Relaxed structures: BeZnSiGeAs4

The Be and Zn atoms of BeZnSiGeAs4 were arranged in different patterns on the sites that they share. All patterns used one cell of 24 atoms with 6 of these sites, and the atoms and the lattice relaxed.

BeZnSiGeAs4 (C2), I-4 order, relaxed in HSE06 (VASP):
{"group": "C2", "cell": {"a": 7.772, "b": 10.944, "c": 5.496, "beta": 134.99}, "sites": [["As", "4c", 0.2419, 0.117, 0.4854], ["As", "4c", 0.2435, 0.883, 0.0017], ["Be", "2a", 0, 0, 0], ["Ge", "2b", 0, 0.25, 0.5], ["Si", "2a", 0, 0.5, 0], ["Zn", "2b", 0, 0.75, 0.5]]}

BeZnSiGeAs4 (C2), I-4 order, relaxed in PBEsol (VASP):
{"group": "C2", "cell": {"a": 7.752, "b": 10.92, "c": 5.486, "beta": 134.96}, "sites": [["As", "4c", 0.2399, 0.1171, 0.4826], ["As", "4c", 0.2425, 0.8826, 0.0026], ["Be", "2a", 0, 0.0002, 0], ["Ge", "2b", 0, 0.7501, 0.5], ["Si", "2a", 0, 0.5001, 0], ["Zn", "2b", 0, 0.2501, 0.5]]}

BeZnSiGeAs4 (C2), I-4 order, relaxed in r2SCAN (VASP):
{"group": "C2", "cell": {"a": 7.774, "b": 10.938, "c": 5.499, "beta": 134.97}, "sites": [["As", "4c", 0.2426, 0.1173, 0.486], ["As", "4c", 0.2432, 0.8825, 0.0007], ["Be", "2a", 0, 0.0002, 0], ["Ge", "2b", 0, 0.7501, 0.5], ["Si", "2a", 0, 0.5001, 0], ["Zn", "2b", 0, 0.25, 0.5]]}

BeZnSiGeAs4 (P1), relaxed in PBEsol (VASP):
24
Lattice="-2.7465 -2.7466 -5.4537 -2.747 -2.746 5.4537 -10.9729 5.4784 0.0008" pbc="T T T"
As -4.03 -1.489 -4.171
As -12.323 1.472 -4.095
Zn -5.505 -2.731 -2.717
Ge -8.267 0.013 -2.736
Be -11.017 2.758 -2.73
As -9.698 1.497 -1.419
As -6.847 -1.322 -1.272
As -12.207 4.045 -1.314
As -4.189 -4.143 -1.25
Si -8.184 -2.817 0.005
Si -2.771 -2.715 0.009
Zn -10.996 0.04 0.013
Be -5.509 0.005 -0.013
Si -8.259 2.771 -0.02
Be -10.933 5.426 0.002
As -6.84 1.329 1.246
As -9.547 -1.418 1.319
As -4.182 -1.283 1.277
As -12.485 1.347 1.427
Ge -5.43 -2.801 2.717
Zn -8.167 -0.045 2.724
Ge -11.003 2.767 2.738
As -9.596 1.339 4.092
As -6.864 -1.469 4.176

BeZnSiGeAs4 (P1), relaxed in r2SCAN (VASP):
24
Lattice="-2.7531 -2.7528 -5.4618 -2.7531 -2.7524 5.4617 -11.0034 5.4961 0.0002" pbc="T T T"
As -4.05 -1.473 -4.176
As -12.355 1.465 -4.102
Zn -5.521 -2.738 -2.719
Ge -8.285 0.014 -2.739
Be -11.041 2.77 -2.73
As -9.706 1.498 -1.417
As -4.183 -4.149 -1.257
As -6.876 -1.328 -1.275
As -12.259 4.062 -1.318
Si -8.209 -2.817 0.005
Si -2.775 -2.726 0.008
Zn -11.024 0.035 0.009
Be -5.521 0.007 -0.01
Si -8.28 2.779 -0.019
Be -10.965 5.451 0.005
As -9.572 -1.429 1.321
As -4.186 -1.304 1.28
As -6.86 1.348 1.252
As -12.511 1.365 1.422
Ge -5.449 -2.804 2.721
Zn -8.194 -0.04 2.726
Ge -11.032 2.775 2.74
As -9.637 1.344 4.097
As -6.871 -1.462 4.178

BeZnSiGeAs4 (C2), C2 order, relaxed in PBEsol (VASP):
{"group": "C2", "cell": {"a": 7.771, "b": 10.897, "c": 12.277, "beta": 108.45}, "sites": [["As", "4c", 0.0661, 0.63, 0.1631], ["As", "4c", 0.0833, 0.8699, 0.6775], ["As", "4c", 0.0875, 0.3752, 0.6714], ["As", "4c", 0.0908, 0.1249, 0.1555], ["As", "4c", 0.2357, 0.882, 0.9858], ["As", "4c", 0.2433, 0.1179, 0.4918], ["Be", "2a", 0, 0.0008, 0], ["Be", "4c", 0.1699, 0.7504, 0.8359], ["Ge", "2b", 0, 0.7483, 0.5], ["Ge", "4c", 0.1729, 0.2503, 0.844], ["Si", "2a", 0, 0.5014, 0], ["Si", "4c", 0.1627, 0.9988, 0.3225], ["Zn", "2b", 0, 0.25, 0.5], ["Zn", "4c", 0.1698, 0.5002, 0.3316]]}

BeZnSiGeAs4 (C2), C2 order, relaxed in r2SCAN (VASP):
{"group": "C2", "cell": {"a": 7.791, "b": 10.909, "c": 12.313, "beta": 108.43}, "sites": [["As", "4c", 0.0676, 0.6296, 0.1624], ["As", "4c", 0.0817, 0.8703, 0.6764], ["As", "4c", 0.089, 0.3753, 0.6716], ["As", "4c", 0.0903, 0.1247, 0.157], ["As", "4c", 0.2381, 0.8817, 0.9874], ["As", "4c", 0.2442, 0.1181, 0.4915], ["Be", "2a", 0, 0.0013, 0], ["Be", "4c", 0.1691, 0.7507, 0.8357], ["Ge", "2b", 0, 0.7483, 0.5], ["Ge", "4c", 0.1723, 0.2503, 0.8431], ["Si", "2a", 0, 0.5014, 0], ["Si", "4c", 0.1632, 0.9989, 0.3233], ["Zn", "2b", 0, 0.2498, 0.5], ["Zn", "4c", 0.1694, 0.4999, 0.3316]]}
